Relaxed structures: Cd2B2O5

In Cd2B2O5, every Cd atom was replaced by Hg or Pb. Each began in the structure of Cd2B2O5, and the atoms and the lattice relaxed within its symmetry.

Cd2B2O5 (P-1), relaxed in PBEsol (VASP):
{"group": "P-1", "cell": {"a": 3.449, "b": 6.382, "c": 9.979, "alpha": 105.77, "beta": 90.79, "gamma": 91.94}, "sites": [["B", "2i", 0.3238, 0.8754, 0.681], ["B", "2i", 0.3268, 0.3264, 0.1558], ["Cd", "2i", 0.2269, 0.348, 0.5925], ["Cd", "2i", 0.2486, 0.7752, 0.1258], ["O", "2i", 0.2023, 0.082, 0.6983], ["O", "2i", 0.2577, 0.2909, 0.0169], ["O", "2i", 0.2692, 0.7046, 0.5639], ["O", "2i", 0.2723, 0.5245, 0.2495], ["O", "2i", 0.4722, 0.1518, 0.2006]]}

Hg2B2O5 (P-1), relaxed in PBEsol (VASP) (doubtful: it relaxed to a cell whose proportions differ from the given one's by over 8%):
{"group": "P-1", "cell": {"a": 3.742, "b": 7.526, "c": 9.701, "alpha": 103.14, "beta": 96.64, "gamma": 101.55}, "sites": [["B", "2i", 0.3515, 0.7745, 0.1537], ["B", "2i", 0.4332, 0.8785, 0.6997], ["Hg", "2i", 0.1535, 0.3123, 0.1327], ["Hg", "2i", 0.1914, 0.2407, 0.5762], ["O", "2i", 0.208, 0.9102, 0.5907], ["O", "2i", 0.2659, 0.6746, 0.0133], ["O", "2i", 0.3725, 0.9664, 0.1903], ["O", "2i", 0.3998, 0.6678, 0.2512], ["O", "2i", 0.4684, 0.7021, 0.7024]]}

Pb2B2O5 (P-1), relaxed in PBE (Quantum ESPRESSO):
{"group": "P-1", "cell": {"a": 3.919, "b": 6.689, "c": 10.599, "alpha": 76.1, "beta": 88.68, "gamma": 88.06}, "sites": [["B", "2i", 0.3431, 0.1329, 0.7048], ["B", "2i", 0.3529, 0.2078, 0.175], ["O", "2i", 0.251, 0.0746, 0.5947], ["O", "2i", 0.2797, 0.2922, 0.2802], ["O", "2i", 0.2867, 0.3238, 0.0526], ["O", "2i", 0.3065, 0.3293, 0.72], ["O", "2i", 0.4914, 0.9878, 0.8121], ["Pb", "2i", 0.2465, 0.6589, 0.1159], ["Pb", "2i", 0.2475, 0.7357, 0.57]]}

Pb2B2O5 (P-1), relaxed in PBEsol (VASP):
{"group": "P-1", "cell": {"a": 3.786, "b": 6.55, "c": 10.411, "alpha": 75.82, "beta": 88.64, "gamma": 88.75}, "sites": [["B", "2i", 0.3299, 0.1306, 0.7036], ["B", "2i", 0.3449, 0.21, 0.1759], ["O", "2i", 0.2408, 0.0693, 0.5919], ["O", "2i", 0.2659, 0.3258, 0.0519], ["O", "2i", 0.2787, 0.2976, 0.2824], ["O", "2i", 0.2806, 0.33, 0.7191], ["O", "2i", 0.4906, 0.9868, 0.8118], ["Pb", "2i", 0.2356, 0.7271, 0.5648], ["Pb", "2i", 0.241, 0.6623, 0.1157]]}

Hg2B2O5 (P-1), held on the lattice of Cd2B2O5, relaxed in PBE (Quantum ESPRESSO):
{"group": "P-1", "cell": {"a": 3.525, "b": 6.467, "c": 10.073, "alpha": 105.97, "beta": 91.56, "gamma": 91.13}, "sites": [["B", "2i", 0.1633, 0.8568, 0.6906], ["B", "2i", 0.4875, 0.3528, 0.1632], ["Hg", "2i", 0.1833, 0.3264, 0.5876], ["Hg", "2i", 0.2864, 0.8119, 0.1152], ["O", "2i", 0.0347, 0.96, 0.2971], ["O", "2i", 0.2444, 0.7274, 0.5638], ["O", "2i", 0.2841, 0.807, 0.8103], ["O", "2i", 0.3353, 0.3158, 0.0325], ["O", "2i", 0.4098, 0.5416, 0.2579]]}

Hg2B2O5 (P-1), held on the lattice of Cd2B2O5, relaxed in PBEsol (VASP):
{"group": "P-1", "cell": {"a": 3.45, "b": 6.383, "c": 9.98, "alpha": 105.79, "beta": 90.81, "gamma": 91.93}, "sites": [["B", "2i", 0.1882, 0.8559, 0.6893], ["B", "2i", 0.4591, 0.3494, 0.1612], ["Hg", "2i", 0.1902, 0.3238, 0.588], ["Hg", "2i", 0.2707, 0.8045, 0.1164], ["O", "2i", 0.0098, 0.959, 0.3009], ["O", "2i", 0.256, 0.7161, 0.563], ["O", "2i", 0.3149, 0.8129, 0.8115], ["O", "2i", 0.3171, 0.3139, 0.0282], ["O", "2i", 0.3811, 0.5394, 0.257]]}
